Relaxed structures: WMoS3Se

Sheets with different numbers of (100) layers were taken from layered WMoS3Se, stacked as in the bulk. Indices refer to the conventional cell of the ordered crystal (Cm). Each sheet stands free in vacuum, and its atoms and in-plane lattice relaxed.

WMoS3Se (Cm), relaxed in r2SCAN+D3(BJ) (VASP):
{"group": "Cm", "cell": {"a": 12.673, "b": 3.203, "c": 5.546, "beta": 98.21}, "sites": [["Mo", "2a", 0.0032, 0, 0.9994], ["S", "2a", 0.1248, 0.5, 0.2088], ["S", "2a", 0.1273, 0, 0.7069], ["S", "2a", 0.3803, 0.5, 0.6271], ["Se", "2a", 0.3671, 0, 0.1235], ["W", "2a", 0.0033, 0.5, 0.503]]}

A sheet of WMoS3Se (Cm), 1 layer, relaxed in r2SCAN+D3(BJ) (VASP):
6
Lattice="3.2032 0 0 0 5.5469 0 0 0 16.2908" pbc="T T F"
Se 1.602 4.621 6.508
S 0 1.852 6.682
Mo 0 0.008 8.219
W 1.602 2.765 8.225
S 1.602 4.618 9.749
S 0 1.853 9.78

A sheet of WMoS3Se (Cm), 1 layer, relaxed in PBE+D3(BJ) (GPAW):
6
Lattice="3.1856 0 0 0 5.5155 0 0 0 16.2908" pbc="T T F"
Se 1.593 4.597 6.492
S 0 1.84 6.666
Mo 0 0.008 8.22
W 1.593 2.749 8.225
S 0 1.84 9.795
S 1.593 4.594 9.764

A sheet of WMoS3Se (Cm), 2 layers, relaxed in r2SCAN+D3(BJ) (VASP):
12
Lattice="3.2029 0 0 0 5.5459 0 0 0 22.4125" pbc="T T F"
Se 1.601 4.621 6.412
S 0 1.851 6.584
Mo 0 0.009 8.123
W 1.601 2.764 8.126
S 1.601 4.615 9.65
S 0 1.855 9.682
Se 0 5.522 12.732
S 1.601 2.754 12.899
Mo 1.601 0.911 14.438
W 0 3.665 14.443
S 1.601 2.755 15.998
S 0 5.518 15.968

A sheet of WMoS3Se (Cm), 2 layers, relaxed in PBE+D3(BJ) (GPAW):
12
Lattice="3.185 0 0 0 5.5143 0 0 0 22.4125" pbc="T T F"
Se 1.593 4.599 6.472
S 0 1.84 6.643
Mo 0 0.01 8.2
W 1.593 2.749 8.202
S 1.593 4.591 9.739
S 0 1.845 9.771
Se 0 5.491 12.643
S 1.593 2.735 12.808
Mo 1.593 0.904 14.364
W 0 3.643 14.368
S 1.593 2.735 15.938
S 0 5.487 15.908

A sheet of WMoS3Se (Cm), 3 layers, relaxed in r2SCAN+D3(BJ) (VASP):
18
Lattice="3.2028 0 0 0 5.5456 0 0 0 28.5343" pbc="T T F"
Se 1.601 4.624 6.321
S 0 1.855 6.493
Mo 0 0.012 8.032
W 1.601 2.767 8.036
S 0 1.859 9.591
S 1.601 4.618 9.559
Se 0 5.522 12.636
S 1.601 2.753 12.801
Mo 1.601 0.911 14.342
W 0 3.664 14.345
S 1.601 2.757 15.901
S 0 5.516 15.869
Se 1.601 0.875 18.945
S 0 3.653 19.111
Mo 0 1.809 20.651
W 1.601 4.564 20.656
S 1.601 0.871 22.181
S 0 3.653 22.211

A sheet of WMoS3Se (Cm), 3 layers, relaxed in PBE+D3(BJ) (GPAW):
18
Lattice="3.1848 0 0 0 5.5139 0 0 0 28.5343" pbc="T T F"
Se 1.592 4.599 6.457
S 0 1.84 6.628
Mo 0 0.01 8.185
W 1.592 2.749 8.187
S 1.592 4.591 9.724
S 0 1.845 9.756
Se 0 5.493 12.623
S 1.592 2.736 12.786
Mo 1.592 0.907 14.343
W 0 3.643 14.344
S 1.592 2.74 15.914
S 0 5.486 15.882
Se 1.592 0.874 18.78
S 0 3.632 18.945
Mo 0 1.801 20.501
W 1.592 4.539 20.505
S 1.592 0.87 22.045
S 0 3.632 22.075
